Relaxed structures: CdSnO3

In CdSnO3, one Sn atom in 8 was replaced by Be or Ca. All runs used one cell of 40 atoms, in which the atoms and the lattice relaxed.

Be substituting for Sn in CdSnO3 (R-3), 1 in 8, spin-polarized, relaxed in r2SCAN:
{"group": "R3", "cell": {"a": 10.829, "c": 15.184}, "sites": [["Be", "3a", 0, 0, 0.596], ["Cd", "3a", 0, 0, 0.132], ["Cd", "3a", 0, 0, 0.8668], ["Cd", "9b", 0.0074, 0.503, 0.138], ["Cd", "9b", 0.1642, 0.3375, 0.1991], ["O", "9b", 0.0057, 0.8135, 0.0748], ["O", "9b", 0.0093, 0.3204, 0.0751], ["O", "9b", 0.021, 0.6781, 0.5919], ["O", "9b", 0.0212, 0.8547, 0.762], ["O", "9b", 0.0247, 0.1574, 0.5919], ["O", "9b", 0.1482, 0.4665, 0.5909], ["O", "9b", 0.1585, 0.0167, 0.2554], ["O", "9b", 0.1759, 0.1483, 0.4094], ["Sn", "3a", 0, 0, 0.342], ["Sn", "9b", 0.0022, 0.5016, 0.6547], ["Sn", "9b", 0.0137, 0.506, 0.3446]]}

Be substituting for Sn in CdSnO3 (R-3), 1 in 8, spin-polarized, relaxed in PBEsol:
{"group": "R3", "cell": {"a": 10.823, "c": 15.085}, "sites": [["Be", "3a", 0, 0, 0.5953], ["Cd", "3a", 0, 0, 0.1299], ["Cd", "3a", 0, 0, 0.8546], ["Cd", "9b", 0.0128, 0.5086, 0.1409], ["Cd", "9b", 0.1629, 0.3358, 0.2002], ["O", "9b", 0.006, 0.8461, 0.7578], ["O", "9b", 0.0069, 0.3215, 0.0755], ["O", "9b", 0.008, 0.8144, 0.0776], ["O", "9b", 0.0184, 0.6778, 0.5937], ["O", "9b", 0.0261, 0.159, 0.5886], ["O", "9b", 0.1549, 0.4697, 0.5916], ["O", "9b", 0.1594, 0.018, 0.254], ["O", "9b", 0.1768, 0.1459, 0.4104], ["Sn", "3a", 0, 0, 0.3414], ["Sn", "9b", 0.0049, 0.5012, 0.6545], ["Sn", "9b", 0.0175, 0.5111, 0.3482]]}

Be substituting for Sn in CdSnO3 (R-3), 1 in 8, spin-polarized, relaxed in r2SCAN+D3(BJ)-ATM:
{"group": "R3", "cell": {"a": 10.81, "c": 15.132}, "sites": [["Be", "3a", 0, 0, 0.596], ["Cd", "3a", 0, 0, 0.132], ["Cd", "3a", 0, 0, 0.8671], ["Cd", "9b", 0.0073, 0.503, 0.138], ["Cd", "9b", 0.1641, 0.3375, 0.1992], ["O", "9b", 0.0056, 0.8134, 0.075], ["O", "9b", 0.0094, 0.3204, 0.0753], ["O", "9b", 0.0208, 0.855, 0.7618], ["O", "9b", 0.0211, 0.6781, 0.5916], ["O", "9b", 0.0245, 0.1573, 0.5919], ["O", "9b", 0.1482, 0.4664, 0.5908], ["O", "9b", 0.1585, 0.0168, 0.2551], ["O", "9b", 0.1759, 0.1483, 0.4096], ["Sn", "3a", 0, 0, 0.3421], ["Sn", "9b", 0.0023, 0.5017, 0.6546], ["Sn", "9b", 0.0139, 0.5061, 0.3448]]}

Ca substituting for Sn in CdSnO3 (R-3), 1 in 8, spin-polarized, relaxed in r2SCAN:
{"group": "R3", "cell": {"a": 11.036, "c": 14.939}, "sites": [["Ca", "3a", 0, 0, 0.6359], ["Cd", "3a", 0, 0, 0.1327], ["Cd", "3a", 0, 0, 0.8512], ["Cd", "9b", 0.0014, 0.501, 0.1345], ["Cd", "9b", 0.005, 0.5027, 0.8676], ["O", "9b", 0.0092, 0.3158, 0.076], ["O", "9b", 0.0117, 0.8186, 0.0789], ["O", "9b", 0.013, 0.8502, 0.746], ["O", "9b", 0.022, 0.675, 0.5937], ["O", "9b", 0.0338, 0.2053, 0.5835], ["O", "9b", 0.1573, 0.0191, 0.2573], ["O", "9b", 0.1612, 0.487, 0.5922], ["O", "9b", 0.1761, 0.1487, 0.4118], ["Sn", "3a", 0, 0, 0.3463], ["Sn", "9b", 0.0007, 0.5001, 0.6554], ["Sn", "9b", 0.166, 0.831, 0.681]]}

Ca substituting for Sn in CdSnO3 (R-3), 1 in 8, spin-polarized, relaxed in PBEsol:
{"group": "R3", "cell": {"a": 11.041, "c": 14.864}, "sites": [["Ca", "3a", 0, 0, 0.6361], ["Cd", "3a", 0, 0, 0.1316], ["Cd", "3a", 0, 0, 0.8522], ["Cd", "9b", 0.001, 0.5017, 0.1348], ["Cd", "9b", 0.004, 0.5016, 0.8684], ["O", "9b", 0.0092, 0.3173, 0.0769], ["O", "9b", 0.0112, 0.8498, 0.7457], ["O", "9b", 0.0124, 0.819, 0.0799], ["O", "9b", 0.0217, 0.6753, 0.5926], ["O", "9b", 0.0342, 0.204, 0.5823], ["O", "9b", 0.1567, 0.0181, 0.2564], ["O", "9b", 0.1618, 0.4867, 0.5924], ["O", "9b", 0.1767, 0.1494, 0.4123], ["Sn", "3a", 0, 0, 0.3465], ["Sn", "9b", 0.0008, 0.4997, 0.6549], ["Sn", "9b", 0.1657, 0.8312, 0.6813]]}

Ca substituting for Sn in CdSnO3 (R-3), 1 in 8, spin-polarized, relaxed in r2SCAN+D3(BJ)-ATM:
{"group": "R3", "cell": {"a": 11.018, "c": 14.879}, "sites": [["Ca", "3a", 0, 0, 0.6354], ["Cd", "3a", 0, 0, 0.1325], ["Cd", "3a", 0, 0, 0.8511], ["Cd", "9b", 0.0015, 0.501, 0.1343], ["Cd", "9b", 0.005, 0.5028, 0.8678], ["O", "9b", 0.0094, 0.3157, 0.0763], ["O", "9b", 0.0116, 0.8185, 0.0792], ["O", "9b", 0.0128, 0.8504, 0.7462], ["O", "9b", 0.0222, 0.6752, 0.5935], ["O", "9b", 0.0335, 0.2053, 0.5836], ["O", "9b", 0.1574, 0.0193, 0.257], ["O", "9b", 0.1614, 0.4871, 0.5919], ["O", "9b", 0.1761, 0.1486, 0.412], ["Sn", "3a", 0, 0, 0.3464], ["Sn", "9b", 0.0007, 0.5002, 0.6553], ["Sn", "9b", 0.166, 0.8311, 0.6812]]}
